Relaxed structures: IrNiCu4

In IrNiCu4, a fraction x of the Ir atoms was replaced by Co. Every composition used one cell of 12 atoms with 2 of these sites, and the atoms and the lattice relaxed.

IrNiCu4 (P4/mmm), relaxed in PBEsol (our DFT code):
{"group": "P4/mmm", "cell": {"a": 2.591, "c": 10.471}, "sites": [["Cu", "2g", 0, 0, 0.32], ["Cu", "2h", 0.5, 0.5, 0.1559], ["Ir", "1d", 0.5, 0.5, 0.5], ["Ni", "1a", 0, 0, 0]]}

IrNiCu4 (P4/mmm), relaxed in optPBE-vdW (VASP):
{"group": "P4/mmm", "cell": {"a": 2.639, "c": 10.747}, "sites": [["Cu", "2g", 0, 0, 0.3206], ["Cu", "2h", 0.5, 0.5, 0.1558], ["Ir", "1d", 0.5, 0.5, 0.5], ["Ni", "1a", 0, 0, 0]]}

CoIrNi2Cu8 (I4/mmm), spin-polarized, relaxed in PBEsol (our DFT code):
{"group": "I4/mmm", "cell": {"a": 3.546, "c": 21.632}, "sites": [["Co", "2b", 0, 0, 0.5], ["Cu", "4e", 0, 0, 0.1703], ["Cu", "4e", 0, 0, 0.3297], ["Cu", "8g", 0, 0.5, 0.0871], ["Ir", "2a", 0, 0, 0], ["Ni", "4d", 0, 0.5, 0.25]]}

CoIrNi2Cu8 (I4/mmm), spin-polarized, relaxed in optPBE-vdW (VASP):
{"group": "I4/mmm", "cell": {"a": 3.616, "c": 22.167}, "sites": [["Co", "2b", 0, 0, 0.5], ["Cu", "4e", 0, 0, 0.1704], ["Cu", "4e", 0, 0, 0.3296], ["Cu", "8g", 0, 0.5, 0.0869], ["Ir", "2a", 0, 0, 0], ["Ni", "4d", 0, 0.5, 0.25]]}

CoIrNi2Cu8 (I4/mmm), spin-polarized, relaxed in r2SCAN+rVV10 (our DFT code):
{"group": "I4/mmm", "cell": {"a": 3.552, "c": 21.642}, "sites": [["Co", "2b", 0, 0, 0.5], ["Cu", "4e", 0, 0, 0.1707], ["Cu", "4e", 0, 0, 0.3291], ["Cu", "8g", 0, 0.5, 0.0881], ["Ir", "2a", 0, 0, 0], ["Ni", "4d", 0, 0.5, 0.25]]}

CoNiCu4 (P4/mmm), spin-polarized, relaxed in optPBE-vdW (VASP):
{"group": "P4/mmm", "cell": {"a": 2.521, "c": 11.065}, "sites": [["Co", "1d", 0.5, 0.5, 0.5], ["Cu", "2g", 0, 0, 0.3331], ["Cu", "2h", 0.5, 0.5, 0.1627], ["Ni", "1a", 0, 0, 0]]}
